Computed properties of NbNiSn (P63/mmc)

The starting structure is a calculated one from the Alexandria database (agm003273894).

How was it computed?
Our DFT code relaxed the cell in r2SCAN, with our DFT code's soft PAW datasets, plane waves to 500 eV, Gaussian smearing of 0.1 eV. A copy was also relaxed with PBEsol (our DFT code).

Computing times, on virtual CPUs of a shared AMD EPYC server
Method | k-points | One run
r2SCAN (our DFT code) | 10×10×7 | 36 s on 1 CPU
PBEsol (our DFT code) | 10×10×7 | 25 s on 1 CPU
r2SCAN (our DFT code, second run) | 10×10×7 | 23 s on 1 CPU
r2SCAN-L (VASP) | 10×10×7 | not given
HSE06 (our DFT code) | 8×8×6 | 58 s on 6 CPUs
N12-SX (VASP) | 8×8×6 | not given
One run is the wall time to compute the 6-atom cell from scratch, at fixed geometry with those k-points, plus any analysis of its bands, orbitals and charges, which differs between methods. N12-SX (VASP) takes its exact exchange from every second k-point along each axis.

The properties listed below are for a state with no moment on Ni. The plasma energy is the unscreened one, from the bands' slopes on the Fermi surface, which was sampled on a fine grid of its own, and not on the k-mesh. It is not the plasmon's energy, which is shifted by transitions between bands. Among metals that have been measured, Drude fits to optical data mostly come within 10% of such values for simple and noble metals. They are up to about 40% lower for transition metals and their compounds, and lower still for strongly correlated ones. The mean over directions is a root mean square. The product ρλ of resistivity and mean free path follows from the Fermi surface alone, which was sampled on a fine grid of its own, and not on the k-mesh. It assumes one mean free path λ for all electrons, and gives neither ρ nor λ by itself. The smaller it is, the less resistivity a thin film's or wire's surfaces add. As a guide to real films it is rough: among metals that have been measured, fits to resistivity against thickness match it for some, and are larger for most, at times tenfold. The mean over directions is a harmonic one, and can be far from the value in any one direction: here the values in the basal plane and along c differ by a factor of up to 1.9.

Where are the atoms?
data_NbNiSn
_symmetry_space_group_name_H-M 'P63/mmc'
_symmetry_Int_Tables_number 194
_cell_length_a 4.403
_cell_length_b 4.403
_cell_length_c 5.824
_cell_angle_alpha 90
_cell_angle_beta 90
_cell_angle_gamma 120
loop_
_atom_site_label
_atom_site_fract_x
_atom_site_fract_y
_atom_site_fract_z
Ni1 0.3333 0.6667 0.25
Nb1 0 0 0
Sn1 0.6667 0.3333 0.25

What is known of its stability?
At 0 K, PBEsol finds it unstable, with imaginary vibration at the zone centre (down to 93i cm⁻¹).

What does the calculation predict?
Formation energy (eV/atom): r2SCAN gives −0.168, PBEsol gives −0.229
Volume per atom (Å³): r2SCAN gives 16.30, PBEsol gives 16.00
Drude plasma energy (mean over directions), in eV: r2SCAN gives 2.69, PBEsol gives 2.69
Resistivity times mean free path, ρλ (mean over directions), in 10⁻¹⁶ Ω m²: r2SCAN gives 19.4, PBEsol gives 17.6

It has no band gap in r2SCAN, and the states at the Fermi level are mainly Nb d and Ni d. It has none in HSE06 or N12-SX either.